Relaxed structures: CaBi2S3O

In CaBi2S3O, every Bi atom was replaced by As, In or Sb. Each began in the structure of CaBi2S3O, and the atoms and the lattice relaxed within its symmetry.

CaBi2S3O (Cm), relaxed in PBEsol (our DFT code):
{"group": "Cm", "cell": {"a": 13.404, "b": 3.908, "c": 6.807, "beta": 107.96}, "sites": [["Bi", "2a", 0.2294, 0, 0.7046], ["Bi", "2a", 0.2518, 0.5, 0.2436], ["Ca", "2a", 0.0148, 0, 0.0614], ["O", "2a", 0.167, 0, 0.3318], ["S", "2a", 0.1046, 0.5, 0.8722], ["S", "2a", 0.3596, 0.5, 0.6707], ["S", "2a", 0.3728, 0, 0.1157]]}

CaBi2S3O (Cm), relaxed in HSE06 (our DFT code):
{"group": "Cm", "cell": {"a": 13.544, "b": 3.944, "c": 6.964, "beta": 109.24}, "sites": [["Bi", "2a", 0.2254, 0, 0.6798], ["Bi", "2a", 0.2562, 0.5, 0.2327], ["Ca", "2a", 0.0154, 0, 0.0659], ["O", "2a", 0.1705, 0, 0.3371], ["S", "2a", 0.1054, 0.5, 0.8869], ["S", "2a", 0.354, 0.5, 0.6767], ["S", "2a", 0.3731, 0, 0.1209]]}

CaIn2S3O (Cm), relaxed in HSE06 (our DFT code):
{"group": "Cm", "cell": {"a": 13.166, "b": 3.775, "c": 6.211, "beta": 105.85}, "sites": [["Ca", "2a", 0.0125, 0, 0.0703], ["In", "2a", 0.2352, 0, 0.7081], ["In", "2a", 0.2491, 0.5, 0.248], ["O", "2a", 0.1646, 0, 0.3451], ["S", "2a", 0.1212, 0.5, 0.8566], ["S", "2a", 0.353, 0.5, 0.6433], ["S", "2a", 0.3645, 0, 0.1288]]}

CaSb2S3O (Cm), unstable to distortion according to a learned potential, relaxed in HSE06 (our DFT code):
{"group": "Cm", "cell": {"a": 12.279, "b": 3.838, "c": 8.755, "beta": 120.54}, "sites": [["Ca", "2a", 0.0016, 0, 0.9612], ["O", "2a", 0.3166, 0.5, 0.6862], ["S", "2a", 0.0684, 0.5, 0.7753], ["S", "2a", 0.1923, 0, 0.3331], ["S", "2a", 0.3709, 0, 0.0305], ["Sb", "2a", 0.206, 0, 0.73], ["Sb", "2a", 0.3443, 0.5, 0.4838]]}

CaSb2S3O (Cm), unstable to distortion according to a learned potential, relaxed in LDA (CP2K):
{"group": "Cm", "cell": {"a": 11.936, "b": 3.806, "c": 8.026, "beta": 118.18}, "sites": [["Ca", "2a", 0.4981, 0.5, 0.9723], ["O", "2a", 0.3176, 0.5, 0.6906], ["S", "2a", 0.05, 0.5, 0.7528], ["S", "2a", 0.1966, 0, 0.3335], ["S", "2a", 0.3685, 0, 0.0572], ["Sb", "2a", 0.2123, 0, 0.7257], ["Sb", "2a", 0.3569, 0.5, 0.468]]}

CaIn2S3O (Cm), held on the lattice of CaBi2S3O, relaxed in PBEsol (our DFT code):
{"group": "Cm", "cell": {"a": 13.404, "b": 3.908, "c": 6.807, "beta": 107.96}, "sites": [["Ca", "2a", 0.0172, 0, 0.0728], ["In", "2a", 0.2329, 0, 0.7011], ["In", "2a", 0.2524, 0.5, 0.2511], ["O", "2a", 0.1674, 0, 0.3421], ["S", "2a", 0.1246, 0.5, 0.8781], ["S", "2a", 0.3427, 0.5, 0.6399], ["S", "2a", 0.3627, 0, 0.1149]]}

CaIn2S3O (Cm), held on the lattice of CaBi2S3O, relaxed in r2SCAN (our DFT code):
{"group": "Cm", "cell": {"a": 13.525, "b": 3.956, "c": 6.93, "beta": 108.99}, "sites": [["Ca", "2a", 0.0174, 0, 0.0719], ["In", "2a", 0.2312, 0, 0.6908], ["In", "2a", 0.2546, 0.5, 0.2501], ["O", "2a", 0.1681, 0, 0.344], ["S", "2a", 0.1244, 0.5, 0.8821], ["S", "2a", 0.3407, 0.5, 0.6404], ["S", "2a", 0.3636, 0, 0.1208]]}
